Relaxed structures: MgCu2V2O8

In MgCu2V2O8, one V atom in 4 was replaced by Nb or Hf. All runs used one cell of 26 atoms, in which the atoms and the lattice relaxed.

Nb substituting for V in MgCu2V2O8 (C2/m), 1 in 4, spin-polarized, not the ground state, relaxed in PBEsol:
26
Lattice="0 -5.7394 0 -5.0586 2.8697 -0.0889 0.4337 2.8697 -10.9626" pbc="T T T"
O -2.273 0 -9.865
O -2.273 2.87 -9.754
O -4.474 1.428 -8.946
O -4.474 4.312 -8.946
Mg -0.882 -2.87 -8.255
V -3.743 2.87 -8.344
Nb -3.01 0 -8.109
O -2.255 -1.566 -7.509
O -2.255 1.566 -7.509
O -4.583 0 -6.786
O -4.494 2.87 -6.733
Cu 0.137 -1.432 -5.467
Cu 0.137 1.432 -5.467
O -0.321 -2.87 -4.333
O -0.132 0 -4.216
O -2.397 -1.407 -3.497
O -2.397 1.407 -3.497
V -1.63 0 -2.96
Mg -3.759 2.87 -2.826
V -0.834 -2.87 -2.623
O -0.07 -4.283 -2.091
O -0.07 -1.457 -2.091
O -2.317 -2.87 -1.373
O -2.167 0 -1.256
Cu -2.481 -4.313 -0.083
Cu -2.481 -1.426 -0.083

Hf substituting for V in MgCu2V2O8 (C2/m), 1 in 4, spin-polarized, not the ground state, relaxed in PBEsol:
26
Lattice="0 -5.7176 0 -5.0768 2.8588 0.0823 0.8166 2.8588 -11.078" pbc="T T T"
O -1.872 0 -10.021
O -1.808 2.859 -9.95
O -4.257 1.463 -8.814
O -4.257 4.255 -8.814
Mg -0.65 -2.859 -8.254
Hf -2.796 0 -8.239
V -3.529 2.859 -8.032
O -2.066 -1.655 -7.511
O -2.066 1.655 -7.511
O -4.371 0 -6.602
O -4.422 2.859 -6.545
Cu 0.243 -1.452 -5.499
Cu 0.243 1.452 -5.499
O -0.241 -2.859 -4.353
O -0.067 0 -4.247
O -2.295 -1.411 -3.432
O -2.295 1.411 -3.432
V -1.496 0 -2.952
Mg -3.658 2.859 -2.729
V -0.712 -2.859 -2.64
O 0.063 -4.273 -2.123
O 0.063 -1.445 -2.123
O -2.166 -2.859 -1.314
O -2.005 0 -1.205
Cu -2.35 -4.296 -0.054
Cu -2.35 -1.422 -0.054

Hf substituting for V in MgCu2V2O8 (C2/m), 1 in 4, spin-polarized, not the ground state, relaxed in r2SCAN:
26
Lattice="0 -5.7573 0 -5.0386 2.8787 0.1866 1.0415 2.8787 -10.8695" pbc="T T T"
O -1.707 0 -9.796
O -1.628 2.879 -9.733
O -4.052 1.482 -8.578
O -4.052 4.276 -8.578
Mg -0.468 -2.879 -8.07
Hf -2.596 0 -7.978
V -3.329 2.879 -7.798
O -1.844 -1.664 -7.287
O -1.844 1.664 -7.287
O -4.143 0 -6.357
O -4.198 2.879 -6.31
Cu 0.339 -1.47 -5.388
Cu 0.339 1.47 -5.388
O -0.222 -2.879 -4.239
O -0.065 0 -4.151
O -2.322 -1.387 -3.387
O -2.322 1.387 -3.387
V -1.511 0 -2.93
Mg -3.583 2.879 -2.601
V -0.57 -2.879 -2.51
O -4.831 -1.393 -1.819
O -4.831 1.393 -1.819
O -2.054 -2.879 -1.256
O -1.889 0 -1.149
Cu -2.329 -4.327 -0.013
Cu -2.329 -1.43 -0.013
